Relaxed structures: Cs2PuCl6

In Cs2PuCl6, one Cl atom in 18 was replaced by S or Se. All runs used one cell of 27 atoms, in which the atoms and the lattice relaxed.

Cs2PuCl6 (P-3m1), spin-polarized, relaxed in PBEsol (our DFT code):
{"group": "P-3m1", "cell": {"a": 7.371, "c": 6.029}, "sites": [["Cl", "6i", 0.1675, 0.3349, 0.2367], ["Cs", "2d", "1/3", "2/3", 0.7383], ["Pu", "1a", 0, 0, 0]]}

Cs2PuCl6 (P-3m1), spin-polarized, relaxed in r2SCAN (VASP):
{"group": "P-3m1", "cell": {"a": 7.505, "c": 6.032}, "sites": [["Cl", "6i", 0.1674, 0.3348, 0.2345], ["Cs", "2d", "1/3", "2/3", 0.7346], ["Pu", "1a", 0, 0, 0]]}

Cs2PuCl6 (P-3m1), spin-polarized, relaxed in HISS (our DFT code):
{"group": "P-3m1", "cell": {"a": 7.521, "c": 6.15}, "sites": [["Cl", "6i", 0.1651, 0.3302, 0.2322], ["Cs", "2d", "1/3", "2/3", 0.7355], ["Pu", "1a", 0, 0, 0]]}

Cs2PuCl6 (P-3m1), spin-polarized, relaxed in HSE06 (our DFT code):
{"group": "P-3m1", "cell": {"a": 7.578, "c": 6.226}, "sites": [["Cl", "6i", 0.1641, 0.3282, 0.2301], ["Cs", "2d", "1/3", "2/3", 0.7359], ["Pu", "1a", 0, 0, 0]]}

S substituting for Cl in Cs2PuCl6 (P-3m1), 1 in 18, spin-polarized, relaxed in PBEsol (our DFT code):
27
Lattice="7.3343 -0.0387 5.9979 -3.7134 6.3992 6.0132 -3.6609 -6.3858 6.0307" pbc="T T T"
Cl 0.02 -2.165 4.594
S 1.677 0.97 4.595
Cl -1.866 1.097 4.599
Pu -3.666 -6.363 6.041
Pu 0.005 0 6
Cl 1.874 -1.102 7.399
Cl -1.802 -1.045 7.442
Cl -0.018 2.167 7.404
Cl -1.856 5.369 7.446
Cl -3.637 -4.22 7.461
Cl 5.505 -1.088 7.456
Cs 0.04 -4.271 7.582
Cs 3.646 2.105 7.609
Cs -3.683 2.166 7.593
Cs 3.662 -2.158 10.413
Cs -3.727 -2.152 10.501
Cs -0.066 4.231 10.452
Cl 1.788 -5.343 10.634
Cl -0.051 -2.193 10.61
Cl -1.878 1.025 10.596
Cl 1.819 1.022 10.573
Cl -5.546 1.092 10.602
Cl 3.613 4.237 10.607
Pu -0.018 -0.037 12.019
Cl 1.85 -1.097 13.434
Cl -0.01 2.111 13.433
Cl -1.854 -1.075 13.477

S substituting for Cl in Cs2PuCl6 (P-3m1), 1 in 18, spin-polarized, relaxed in r2SCAN (VASP):
27
Lattice="7.4739 -0.0224 6.0338 -3.7692 6.4942 6.049 -3.745 -6.4972 6.0664" pbc="T T T"
Cl 0.017 -2.189 4.616
Cl -1.895 1.11 4.631
S 1.745 1.013 4.713
Pu 0.019 0.009 6.038
Cl -3.673 -4.277 7.485
Cl -1.807 -1.053 7.465
Cl 1.878 -1.147 7.459
Cl 5.598 -1.078 7.472
Cl -0.053 2.189 7.469
Cl -1.869 5.497 7.479
Cs 0.039 -4.338 7.625
Cs 3.712 2.139 7.698
Cs -3.747 2.198 7.656
Cs 3.75 -2.176 10.444
Cs -3.821 -2.185 10.541
Cs -0.055 4.285 10.496
Cl 1.789 -5.449 10.69
Cl -0.096 -2.239 10.674
Cl -1.925 0.986 10.659
Cl 1.851 1.033 10.652
Cl -5.656 1.1 10.67
Cl 3.647 4.328 10.667
Pu 3.718 -6.483 12.103
Pu -0.017 -0.053 12.088
Cl -1.886 -1.112 13.536
Cl 1.91 -1.084 13.504
Cl 0.031 2.125 13.508

Se substituting for Cl in Cs2PuCl6 (P-3m1), 1 in 18, spin-polarized, relaxed in PBEsol (our DFT code):
27
Lattice="7.3424 -0.0426 6.0004 -3.731 6.4077 6.0278 -3.6802 -6.4049 6.0555" pbc="T T T"
Se 1.74 1.011 4.5
Cl -0.002 -2.173 4.61
Cl -1.893 1.092 4.628
Pu -0.033 -0.018 6.038
Cl 1.87 -1.109 7.407
Cl -0.027 2.169 7.417
Cl -3.666 -4.242 7.49
Cl -1.84 -1.069 7.482
Cl 5.507 -1.094 7.462
Cl -1.877 5.38 7.463
Cs 0.053 -4.271 7.553
Cs -3.705 2.164 7.62
Cs 3.661 2.11 7.654
Cs 3.646 -2.174 10.439
Cs -3.773 -2.129 10.537
Cs -0.064 4.194 10.472
Cl -0.064 -2.206 10.646
Cl -1.891 1.017 10.623
Cl 1.805 1.005 10.606
Cl -5.59 1.084 10.642
Cl 3.6 4.236 10.629
Cl 1.773 -5.368 10.663
Pu 3.65 -6.425 12.068
Pu -0.036 -0.052 12.052
Cl -1.878 -1.086 13.506
Cl 1.828 -1.112 13.473
Cl -0.025 2.1 13.464
